Relaxed structures: Sc3CoPt2

Hydrostatic pressure was applied to Sc3CoPt2. The atoms and the lattice relaxed at each pressure.

Sc3CoPt2 (P4/mmm), at 4 GPa, spin-polarized, relaxed in PBEsol (VASP):
{"group": "P4/mmm", "cell": {"a": 3.198, "c": 9.411}, "sites": [["Co", "1d", 0.5, 0.5, 0.5], ["Pt", "2h", 0.5, 0.5, 0.1709], ["Sc", "1a", 0, 0, 0], ["Sc", "2g", 0, 0, 0.3435]]}

Sc3CoPt2 (P4/mmm), at 8 GPa, spin-polarized, relaxed in PBEsol (VASP):
{"group": "P4/mmm", "cell": {"a": 3.174, "c": 9.327}, "sites": [["Co", "1d", 0.5, 0.5, 0.5], ["Pt", "2h", 0.5, 0.5, 0.1712], ["Sc", "1a", 0, 0, 0], ["Sc", "2g", 0, 0, 0.3441]]}

Sc3CoPt2 (P4/mmm), at 12 GPa, spin-polarized, relaxed in PBEsol (VASP):
{"group": "P4/mmm", "cell": {"a": 3.151, "c": 9.26}, "sites": [["Co", "1d", 0.5, 0.5, 0.5], ["Pt", "2h", 0.5, 0.5, 0.1716], ["Sc", "1a", 0, 0, 0], ["Sc", "2g", 0, 0, 0.3447]]}
